Relaxed structures: Y2AuMg

Biaxial strain was applied to Y2AuMg in the (111) plane. Positive strain is tensile. The atoms and the rest of the lattice relaxed, so that the only stress is the imposed one.

Y2AuMg (Fm-3m), relaxed in r2SCAN (VASP):
{"group": "Fm-3m", "cell": {"a": 7.338}, "sites": [["Au", "4a", 0, 0, 0], ["Mg", "4b", 0, 0, 0.5], ["Y", "8c", 0.25, 0.25, 0.25]]}

Y2AuMg (Fm-3m), relaxed in mBEEF (VASP):
{"group": "Fm-3m", "cell": {"a": 7.34}, "sites": [["Au", "4a", 0, 0, 0], ["Mg", "4b", 0, 0, 0.5], ["Y", "8c", 0.25, 0.25, 0.25]]}

Y2AuMg (Fm-3m), -2% biaxial strain in the (111) plane, relaxed in r2SCAN (VASP):
{"group": "R-3m", "cell": {"a": 5.085, "c": 12.905}, "sites": [["Au", "3a", 0, 0, 0], ["Mg", "3b", 0, 0, 0.5], ["Y", "6c", 0, 0, 0.2517]]}

Y2AuMg (Fm-3m), -2% biaxial strain in the (111) plane, relaxed in PBEsol (VASP):
{"group": "R-3m", "cell": {"a": 5.026, "c": 12.792}, "sites": [["Au", "3a", 0, 0, 0], ["Mg", "3b", 0, 0, 0.5], ["Y", "6c", 0, 0, 0.2519]]}

Y2AuMg (Fm-3m), -2% biaxial strain in the (111) plane, relaxed in mBEEF (VASP):
{"group": "R-3m", "cell": {"a": 5.086, "c": 12.909}, "sites": [["Au", "3a", 0, 0, 0], ["Mg", "3b", 0, 0, 0.5], ["Y", "6c", 0, 0, 0.2517]]}

Y2AuMg (Fm-3m), -1% biaxial strain in the (111) plane, relaxed in r2SCAN (VASP):
{"group": "R-3m", "cell": {"a": 5.137, "c": 12.8}, "sites": [["Au", "3a", 0, 0, 0], ["Mg", "3b", 0, 0, 0.5], ["Y", "6c", 0, 0, 0.2508]]}

Y2AuMg (Fm-3m), -1% biaxial strain in the (111) plane, relaxed in PBEsol (VASP):
{"group": "R-3m", "cell": {"a": 5.077, "c": 12.676}, "sites": [["Au", "3a", 0, 0, 0], ["Mg", "3b", 0, 0, 0.5], ["Y", "6c", 0, 0, 0.251]]}

Y2AuMg (Fm-3m), -1% biaxial strain in the (111) plane, relaxed in mBEEF (VASP):
{"group": "R-3m", "cell": {"a": 5.138, "c": 12.804}, "sites": [["Au", "3a", 0, 0, 0], ["Mg", "3b", 0, 0, 0.5], ["Y", "6c", 0, 0, 0.2509]]}

Y2AuMg (Fm-3m), +1% biaxial strain in the (111) plane, relaxed in r2SCAN (VASP):
{"group": "R-3m", "cell": {"a": 5.241, "c": 12.628}, "sites": [["Au", "3a", 0, 0, 0], ["Mg", "3b", 0, 0, 0.5], ["Y", "6c", 0, 0, 0.2491]]}

Y2AuMg (Fm-3m), +1% biaxial strain in the (111) plane, relaxed in PBEsol (VASP):
{"group": "R-3m", "cell": {"a": 5.18, "c": 12.46}, "sites": [["Au", "3a", 0, 0, 0], ["Mg", "3b", 0, 0, 0.5], ["Y", "6c", 0, 0, 0.249]]}

Y2AuMg (Fm-3m), +1% biaxial strain in the (111) plane, relaxed in mBEEF (VASP):
{"group": "R-3m", "cell": {"a": 5.242, "c": 12.631}, "sites": [["Au", "3a", 0, 0, 0], ["Mg", "3b", 0, 0, 0.5], ["Y", "6c", 0, 0, 0.2491]]}

Y2AuMg (Fm-3m), +2% biaxial strain in the (111) plane, relaxed in r2SCAN (VASP):
{"group": "R-3m", "cell": {"a": 5.292, "c": 12.553}, "sites": [["Au", "3a", 0, 0, 0], ["Mg", "3b", 0, 0, 0.5], ["Y", "6c", 0, 0, 0.2483]]}

Y2AuMg (Fm-3m), +2% biaxial strain in the (111) plane, relaxed in PBEsol (VASP):
{"group": "R-3m", "cell": {"a": 5.231, "c": 12.377}, "sites": [["Au", "3a", 0, 0, 0], ["Mg", "3b", 0, 0, 0.5], ["Y", "6c", 0, 0, 0.2481]]}

Y2AuMg (Fm-3m), +2% biaxial strain in the (111) plane, relaxed in mBEEF (VASP):
{"group": "R-3m", "cell": {"a": 5.294, "c": 12.557}, "sites": [["Au", "3a", 0, 0, 0], ["Mg", "3b", 0, 0, 0.5], ["Y", "6c", 0, 0, 0.2482]]}

Y2AuMg (Fm-3m), +2% biaxial strain in the (111) plane, other dimensions held, relaxed in r2SCAN (VASP):
{"group": "R-3m", "cell": {"a": 5.292, "c": 12.71}, "sites": [["Au", "3a", 0, 0, 0], ["Mg", "3b", 0, 0, 0.5], ["Y", "6c", 0, 0, 0.2489]]}

Y2AuMg (Fm-3m), +2% biaxial strain in the (111) plane, other dimensions held, relaxed in PBEsol (VASP):
{"group": "R-3m", "cell": {"a": 5.231, "c": 12.562}, "sites": [["Au", "3a", 0, 0, 0], ["Mg", "3b", 0, 0, 0.5], ["Y", "6c", 0, 0, 0.2488]]}

Y2AuMg (Fm-3m), +2% biaxial strain in the (111) plane, other dimensions held, relaxed in mBEEF (VASP):
{"group": "R-3m", "cell": {"a": 5.294, "c": 12.713}, "sites": [["Au", "3a", 0, 0, 0], ["Mg", "3b", 0, 0, 0.5], ["Y", "6c", 0, 0, 0.2489]]}
